Relaxed structures: MgAl3

One point defect at a time was put into MgAl3: Al vacancy (next to 10 Al and 2 Mg); Al vacancy (next to 8 Al and 4 Mg); Mg vacancy. The perfect cell has 32 atoms. Its lattice was held, and the atoms relaxed.

A neutral Al vacancy (next to 10 Al and 2 Mg) in MgAl3 (Cmmm), 32-atom cell, relaxed in PBEsol (VASP):
{"group": "Fmmm", "cell": {"a": 11.634, "b": 11.752, "c": 16.393}, "sites": [["Al", "4b", 0, 0, 0.5], ["Al", "8d", 0.25, 0, 0.25], ["Al", "8f", 0.25, 0.25, 0.25], ["Al", "8h", 0, 0.2444, 0], ["Al", "32p", 0.1245, 0.1253, 0.1264], ["Al", "32p", 0.1246, 0.124, 0.3762], ["Mg", "8c", 0, 0.25, 0.25], ["Mg", "8e", 0.25, 0.25, 0], ["Mg", "8g", 0.2397, 0, 0], ["Mg", "8i", 0, 0, 0.2507]]}

A neutral Al vacancy (next to 8 Al and 4 Mg) in MgAl3 (Cmmm), 32-atom cell, relaxed in PBEsol (VASP):
{"group": "C2/m", "cell": {"a": 11.634, "b": 11.752, "c": 10.051, "beta": 125.36}, "sites": [["Al", "2a", 0, 0, 0], ["Al", "2b", 0, 0.5, 0], ["Al", "2c", 0, 0, 0.5], ["Al", "4e", 0.25, 0.25, 0], ["Al", "4f", 0.25, 0.25, 0.5], ["Al", "4g", 0, 0.2472, 0], ["Al", "4h", 0, 0.2477, 0.5], ["Al", "4i", 0.2464, 0.5, 0.9941], ["Al", "4i", 0.2491, 0, 0.5023], ["Al", "8j", 0.0006, 0.1241, 0.2488], ["Al", "8j", 0.0027, 0.3751, 0.253], ["Mg", "8j", 0.2423, 0.3769, 0.7417], ["Mg", "8j", 0.2497, 0.3743, 0.2479]]}

A neutral Mg vacancy in MgAl3 (Cmmm), 32-atom cell, relaxed in PBEsol (VASP):
{"group": "Fmmm", "cell": {"a": 11.634, "b": 11.752, "c": 16.393}, "sites": [["Al", "8c", 0, 0.25, 0.25], ["Al", "8e", 0.25, 0.25, 0], ["Al", "8g", 0.2414, 0, 0.5], ["Al", "8i", 0, 0, 0.2486], ["Al", "32p", 0.1227, 0.1213, 0.3759], ["Al", "32p", 0.1251, 0.126, 0.1239], ["Mg", "4a", 0, 0, 0], ["Mg", "8d", 0.25, 0, 0.25], ["Mg", "8f", 0.25, 0.25, 0.25], ["Mg", "8h", 0, 0.2398, 0.5]]}
